Relaxed structures: La2Ni3AuAs4

One point defect at a time was put into La2Ni3AuAs4: As vacancy (site 3 of 3); Au vacancy; Ni-on-Au antisite. The perfect cell has 40 atoms. Its lattice was held, and the atoms relaxed.

A neutral As vacancy (site 3 of 3) in La2Ni3AuAs4 (P-4m2), 40-atom cell, relaxed in r2SCAN:
39
Lattice="8.6708 0 0 0 8.6708 0 4.3354 -4.3354 9.6291" pbc="T T T"
Au 6.393 6.502 0.03
Au 6.604 2.166 0.053
Au 2.083 6.502 0.087
Ni 4.264 4.62 0.18
Ni 4.264 8.384 0.18
As 2.128 0.137 1.318
As 2.128 4.196 1.318
As 6.42 0.002 1.428
As 6.42 4.331 1.428
La 4.249 2.166 2.386
La 8.687 2.166 2.448
La 8.626 6.502 2.472
La 4.24 6.502 2.555
Ni 2.115 -0.001 3.777
Ni 6.434 -0.004 3.811
Ni 2.115 4.334 3.777
Ni 6.434 4.336 3.811
As 6.424 -2.169 4.84
As 10.758 -2.169 4.839
As 4.266 0.006 4.85
As 8.614 -0.003 4.822
As 6.446 2.166 4.821
As 10.795 2.166 4.834
As 4.266 4.327 4.85
As 8.614 4.336 4.822
Ni 8.588 -2.169 5.778
Ni 8.62 2.166 5.847
Ni 4.26 -2.169 5.905
Ni 4.282 2.166 5.886
La 6.44 -0.023 7.229
La 10.777 -0.031 7.194
La 6.44 4.356 7.229
La 10.777 4.364 7.194
As 8.584 2.166 8.199
As 4.418 -2.169 8.321
As 4.247 2.166 8.267
Au 8.493 -2.169 8.431
Ni 4.415 -4.322 9.604
Ni 4.415 -0.016 9.604

A neutral As vacancy (site 3 of 3) in La2Ni3AuAs4 (P-4m2), 40-atom cell, relaxed in PBEsol:
39
Lattice="8.5626 0 0 0 8.5626 0 4.2813 -4.2813 9.5808" pbc="T T T"
Ni 8.524 -0.005 0.011
Au 6.527 2.139 0.032
Ni 8.524 4.284 0.011
Au 6.353 6.421 0.026
Au 2.073 6.421 0.093
Ni 4.225 4.537 0.162
Ni 4.225 8.304 0.162
As 2.084 0.154 1.285
As 2.084 4.124 1.285
As 6.352 0.004 1.421
As 6.352 4.274 1.421
La 4.201 2.139 2.367
La 8.565 2.139 2.449
La 4.194 6.421 2.527
La 8.53 6.421 2.466
Ni 2.092 0 3.719
Ni 2.092 4.279 3.719
Ni 6.361 -0.007 3.773
Ni 6.361 4.285 3.773
As 6.35 -2.142 4.824
As 10.632 -2.142 4.806
As 4.215 0.003 4.818
As 8.515 -0.006 4.8
As 6.365 2.139 4.8
As 10.663 2.139 4.802
As 4.215 4.276 4.818
As 8.515 4.285 4.8
Ni 8.492 -2.142 5.796
Ni 8.517 2.139 5.84
Ni 4.204 -2.142 5.899
Ni 4.227 2.139 5.874
La 6.366 -0.019 7.193
La 10.642 -0.037 7.158
La 6.366 4.298 7.193
La 10.642 4.315 7.158
As 4.219 2.139 8.22
As 8.493 2.139 8.169
As 4.413 -2.142 8.295
Au 8.356 -2.142 8.421

A neutral Au vacancy in La2Ni3AuAs4 (P-4m2), 40-atom cell, relaxed in r2SCAN:
{"group": "I-4m2", "cell": {"a": 8.671, "c": 19.258}, "sites": [["As", "2a", 0, 0, 0], ["As", "2b", 0, 0, 0.5], ["As", "4f", 0, 0.5, 0.5009], ["As", "8g", 0.2496, 0.2496, 0.5], ["As", "8i", 0, 0.2496, 0.1773], ["As", "8i", 0, 0.2641, 0.6829], ["Au", "2c", 0, 0.5, 0.25], ["Au", "4e", 0, 0, 0.2536], ["La", "8i", 0, 0.2489, 0.3782], ["La", "8i", 0, 0.2546, 0.8742], ["Ni", "8h", 0.2424, 0.2576, 0.75], ["Ni", "8i", 0, 0.2487, 0.5553], ["Ni", "8i", 0, 0.2501, 0.0532]]}

A neutral Au vacancy in La2Ni3AuAs4 (P-4m2), 40-atom cell, relaxed in PBEsol:
{"group": "I-4m2", "cell": {"a": 8.563, "c": 19.162}, "sites": [["As", "2c", 0, 0.5, 0.25], ["As", "2d", 0, 0.5, 0.75], ["As", "4e", 0, 0, 0.2491], ["As", "8h", 0.2493, 0.2507, 0.75], ["As", "8i", 0, 0.2332, 0.9337], ["As", "8i", 0, 0.2507, 0.4276], ["Au", "2b", 0, 0, 0.5], ["Au", "4f", 0, 0.5, 0.5038], ["La", "8i", 0, 0.2462, 0.1247], ["La", "8i", 0, 0.2513, 0.6281], ["Ni", "8g", 0.2456, 0.2456, 0], ["Ni", "8i", 0, 0.2499, 0.3044], ["Ni", "8i", 0, 0.2512, 0.8069]]}

A neutral Ni-on-Au antisite in La2Ni3AuAs4 (P-4m2), 40-atom cell, relaxed in r2SCAN:
{"group": "I-4m2", "cell": {"a": 8.671, "c": 19.258}, "sites": [["As", "2c", 0, 0.5, 0.25], ["As", "2d", 0, 0.5, 0.75], ["As", "4e", 0, 0, 0.2495], ["As", "8h", 0.2494, 0.2506, 0.75], ["As", "8i", 0, 0.2337, 0.9322], ["As", "8i", 0, 0.2509, 0.4276], ["Au", "2b", 0, 0, 0.5], ["Au", "4f", 0, 0.5, 0.5038], ["La", "8i", 0, 0.2497, 0.1268], ["La", "8i", 0, 0.2505, 0.628], ["Ni", "2a", 0, 0, 0], ["Ni", "8g", 0.2405, 0.2405, 0], ["Ni", "8i", 0, 0.2493, 0.3033], ["Ni", "8i", 0, 0.2494, 0.8052]]}

A neutral Ni-on-Au antisite in La2Ni3AuAs4 (P-4m2), 40-atom cell, relaxed in PBEsol:
{"group": "I-4m2", "cell": {"a": 8.563, "c": 19.162}, "sites": [["As", "2c", 0, 0.5, 0.25], ["As", "2d", 0, 0.5, 0.75], ["As", "4e", 0, 0, 0.2494], ["As", "8h", 0.2493, 0.2507, 0.75], ["As", "8i", 0, 0.234, 0.9323], ["As", "8i", 0, 0.2509, 0.4278], ["Au", "2b", 0, 0, 0.5], ["Au", "4f", 0, 0.5, 0.5034], ["La", "8i", 0, 0.2494, 0.1268], ["La", "8i", 0, 0.251, 0.628], ["Ni", "2a", 0, 0, 0], ["Ni", "8g", 0.2445, 0.2445, 0], ["Ni", "8i", 0, 0.2493, 0.3046], ["Ni", "8i", 0, 0.2496, 0.8066]]}
